Relaxed structures: Mo

In pure Mo, one Mo atom in 32 was replaced by Zr or Ag. All runs used one cell of 32 atoms, in which the atoms and the lattice relaxed.

Mo (Im-3m), relaxed in r2SCAN+D3(BJ):
{"group": "Im-3m", "cell": {"a": 3.137}, "sites": [["Mo", "2a", 0, 0, 0]]}

Mo (Im-3m), relaxed in HISS:
{"group": "Im-3m", "cell": {"a": 3.13}, "sites": [["Mo", "2a", 0, 0, 0]]}

Zr substituting for Mo in Mo (Im-3m), 1 in 32, relaxed in r2SCAN:
{"group": "Fm-3m", "cell": {"a": 12.648}, "sites": [["Mo", "4b", 0, 0, 0.5], ["Mo", "8c", 0.25, 0.25, 0.25], ["Mo", "24d", 0, 0.25, 0.25], ["Mo", "24e", 0, 0, 0.2514], ["Mo", "32f", 0.1243, 0.1243, 0.3757], ["Mo", "32f", 0.1275, 0.1275, 0.1275], ["Zr", "4a", 0, 0, 0]]}

Zr substituting for Mo in Mo (Im-3m), 1 in 32, relaxed in PBEsol:
{"group": "Fm-3m", "cell": {"a": 12.562}, "sites": [["Mo", "4b", 0, 0, 0.5], ["Mo", "8c", 0.25, 0.25, 0.25], ["Mo", "24d", 0, 0.25, 0.25], ["Mo", "24e", 0, 0, 0.2513], ["Mo", "32f", 0.1244, 0.1244, 0.3756], ["Mo", "32f", 0.1273, 0.1273, 0.1273], ["Zr", "4a", 0, 0, 0]]}

Zr substituting for Mo in Mo (Im-3m), 1 in 32, relaxed in r2SCAN+D3(BJ):
{"group": "Fm-3m", "cell": {"a": 12.592}, "sites": [["Mo", "4b", 0, 0, 0.5], ["Mo", "8c", 0.25, 0.25, 0.25], ["Mo", "24d", 0, 0.25, 0.25], ["Mo", "24e", 0, 0, 0.2513], ["Mo", "32f", 0.1243, 0.1243, 0.3757], ["Mo", "32f", 0.1274, 0.1274, 0.1274], ["Zr", "4a", 0, 0, 0]]}

Zr substituting for Mo in Mo (Im-3m), 1 in 32, relaxed in HSE06:
{"group": "Fm-3m", "cell": {"a": 12.587}, "sites": [["Mo", "4b", 0, 0, 0.5], ["Mo", "8c", 0.25, 0.25, 0.25], ["Mo", "24d", 0, 0.25, 0.25], ["Mo", "24e", 0, 0, 0.2515], ["Mo", "32f", 0.1243, 0.1243, 0.3757], ["Mo", "32f", 0.1277, 0.1277, 0.1277], ["Zr", "4a", 0, 0, 0]]}

Zr substituting for Mo in Mo (Im-3m), 1 in 32, relaxed in HISS:
{"group": "Fm-3m", "cell": {"a": 12.563}, "sites": [["Mo", "4b", 0, 0, 0.5], ["Mo", "8c", 0.25, 0.25, 0.25], ["Mo", "24d", 0, 0.25, 0.25], ["Mo", "24e", 0, 0, 0.2515], ["Mo", "32f", 0.1243, 0.1243, 0.3757], ["Mo", "32f", 0.1278, 0.1278, 0.1278], ["Zr", "4a", 0, 0, 0]]}

Ag substituting for Mo in Mo (Im-3m), 1 in 32, relaxed in r2SCAN:
{"group": "Fm-3m", "cell": {"a": 12.617}, "sites": [["Ag", "4a", 0, 0, 0], ["Mo", "4b", 0, 0, 0.5], ["Mo", "8c", 0.25, 0.25, 0.25], ["Mo", "24d", 0, 0.25, 0.25], ["Mo", "24e", 0, 0, 0.2476], ["Mo", "32f", 0.1241, 0.1241, 0.3759], ["Mo", "32f", 0.128, 0.128, 0.128]]}

Ag substituting for Mo in Mo (Im-3m), 1 in 32, relaxed in PBEsol:
{"group": "Fm-3m", "cell": {"a": 12.532}, "sites": [["Ag", "4a", 0, 0, 0], ["Mo", "4b", 0, 0, 0.5], ["Mo", "8c", 0.25, 0.25, 0.25], ["Mo", "24d", 0, 0.25, 0.25], ["Mo", "24e", 0, 0, 0.2475], ["Mo", "32f", 0.1242, 0.1242, 0.3758], ["Mo", "32f", 0.128, 0.128, 0.128]]}

Ag substituting for Mo in Mo (Im-3m), 1 in 32, relaxed in r2SCAN+D3(BJ):
{"group": "Fm-3m", "cell": {"a": 12.562}, "sites": [["Ag", "4a", 0, 0, 0], ["Mo", "4b", 0, 0, 0.5], ["Mo", "8c", 0.25, 0.25, 0.25], ["Mo", "24d", 0, 0.25, 0.25], ["Mo", "24e", 0, 0, 0.2475], ["Mo", "32f", 0.1241, 0.1241, 0.3759], ["Mo", "32f", 0.1279, 0.1279, 0.1279]]}

Ag substituting for Mo in Mo (Im-3m), 1 in 32, relaxed in HSE06:
{"group": "Fm-3m", "cell": {"a": 12.554}, "sites": [["Ag", "4a", 0, 0, 0], ["Mo", "4b", 0, 0, 0.5], ["Mo", "8c", 0.25, 0.25, 0.25], ["Mo", "24d", 0, 0.25, 0.25], ["Mo", "24e", 0, 0, 0.2479], ["Mo", "32f", 0.1241, 0.1241, 0.3759], ["Mo", "32f", 0.1282, 0.1282, 0.1282]]}

Ag substituting for Mo in Mo (Im-3m), 1 in 32, relaxed in HISS:
{"group": "Fm-3m", "cell": {"a": 12.528}, "sites": [["Ag", "4a", 0, 0, 0], ["Mo", "4b", 0, 0, 0.5], ["Mo", "8c", 0.25, 0.25, 0.25], ["Mo", "24d", 0, 0.25, 0.25], ["Mo", "24e", 0, 0, 0.2478], ["Mo", "32f", 0.1241, 0.1241, 0.3759], ["Mo", "32f", 0.1281, 0.1281, 0.1281]]}
